Relaxed structures: FeCoNi3

The amount of Ga in FeCoNi3 was varied, by putting it in place of one Ni atom (site 6 of 6) in cells of 30 and 10 atoms. In each cell the atoms and the lattice relaxed.

FeCoNi3 (P3m1), spin-polarized, relaxed in HSE06 (doubtful):
{"group": "P3m1", "cell": {"a": 2.524, "c": 20.776}, "sites": [["Co", "1a", 0, 0, 0.1486], ["Co", "1a", 0, 0, 0.75], ["Fe", "1a", 0, 0, 0.3527], ["Fe", "1c", "2/3", "1/3", 0.8477], ["Ni", "1a", 0, 0, 0.5518], ["Ni", "1a", 0, 0, 0.9469], ["Ni", "1c", "2/3", "1/3", 0.0461], ["Ni", "1c", "2/3", "1/3", 0.2527], ["Ni", "1c", "2/3", "1/3", 0.4526], ["Ni", "1c", "2/3", "1/3", 0.6508]]}

Ga substituting for Ni (site 6 of 6) in FeCoNi3 (P3m1), 5.56% Ga, spin-polarized, relaxed in PBEsol:
{"group": "P31m", "cell": {"a": 4.264, "c": 20.176}, "sites": [["Co", "1a", 0, 0, 0.1507], ["Co", "1a", 0, 0, 0.7473], ["Co", "2b", "1/3", "2/3", 0.1512], ["Co", "2b", "1/3", "2/3", 0.7479], ["Fe", "1a", 0, 0, 0.3505], ["Fe", "2b", "1/3", "2/3", 0.3505], ["Fe", "3c", 0, 0.6662, 0.8481], ["Ga", "1a", 0, 0, 0.9526], ["Ni", "1a", 0, 0, 0.5498], ["Ni", "2b", "1/3", "2/3", 0.5497], ["Ni", "2b", "1/3", "2/3", 0.9498], ["Ni", "3c", 0, 0.6633, 0.0529], ["Ni", "3c", 0, 0.6664, 0.6496], ["Ni", "3c", 0, 0.6666, 0.4496], ["Ni", "3c", 0, 0.6667, 0.25]]}

Ga substituting for Ni (site 6 of 6) in FeCoNi3 (P3m1), 16.7% Ga, spin-polarized, relaxed in PBEsol:
10
Lattice="2.5029 0 0 -1.2514 2.1676 0 0 0 19.8998" pbc="T T T"
Ni 1.251 0.723 1.009
Co 0 0 2.994
Ni 1.251 0.723 4.969
Fe 0 0 6.978
Ni 1.251 0.723 8.959
Ni 0 0 10.959
Ni 1.251 0.723 12.954
Co 0 0 14.925
Fe 1.251 0.723 16.85
Ga 0 0 18.902
